Crystal record: TaSnS4 (P21/m)

The starting structure is that of SnS2 (P-3m1), with 1/2 of the Sn replaced by Ta in one ordered arrangement.

r2SCAN+D3(BJ): meta-GGA DFT (our DFT code), gave the structure
HSE06+D3(BJ): hybrid DFT (our DFT code), at the r2SCAN+D3(BJ) geometry
rVV10: plane-wave DFT (our DFT code), relaxed for itself

Computing times, on virtual CPUs of a shared AMD EPYC server
Method | k-points | One run
r2SCAN+D3(BJ) (our DFT code) | 5×8×3 | 71 s on 1 CPU
r2SCAN+D3(BJ) (VASP) | 5×8×3 | not given
rVV10 (our DFT code) | 5×8×3 | 42 s on 1 CPU
MVS (VASP) | 5×8×3 | not given
r2SCAN+rVV10 (our DFT code) | 5×8×3 | 48 s on 1 CPU
HSE06+D3(BJ) (our DFT code) | 5×8×3 | 55 s on 4 CPUs
One run is the wall time to compute the 12-atom cell from scratch, at fixed geometry with those k-points, plus any analysis of its bands, orbitals and charges, which differs between methods.

The formation energy's elemental references include the S8 molecule. HSE06+D3(BJ) tends to make a metal's bands too wide and its moments too large, so a GGA is often nearer to measurement. The density of states is a broadened average over interpolated bands, and can be 20% or more from the value at the Fermi level itself.

Property | Method and value
Formation energy (eV/atom) | r2SCAN+D3(BJ) gives −0.909, rVV10 gives −0.803
Volume per atom (Å³) | r2SCAN+D3(BJ) gives 21.32, rVV10 gives 22.00
Bulk modulus (GPa) | rVV10 gives 40
Density of states within 0.4 eV of E_F (states/eV per atom) | r2SCAN+D3(BJ) gives 0.25, HSE06+D3(BJ) gives 0.19, rVV10 gives 0.28
Shear modulus (GPa) | rVV10 gives 25
Highest phonon at Γ (cm⁻¹) | rVV10 gives 350

It has no band gap in r2SCAN+D3(BJ), and the states at the Fermi level are mainly Ta d and S p. It has none in HSE06+D3(BJ) either.

At 0 K, rVV10 finds no imaginary vibration at the zone centre.

Monoclinic, P21/m (No. 11), with a = 5.868 Å, b = 3.505 Å, c = 12.443 Å, β = 90.4°
S 2e (0.254, 1/4, 0.5430), 2e (0.767, 1/4, 0.1945), 2e (0.243, 3/4, 0.2769), 2e (0.266, 1/4, 0.0418)
Sn 2e (0.001, 1/4, 0.3721)
Ta 2e (0.007, 3/4, 0.1078)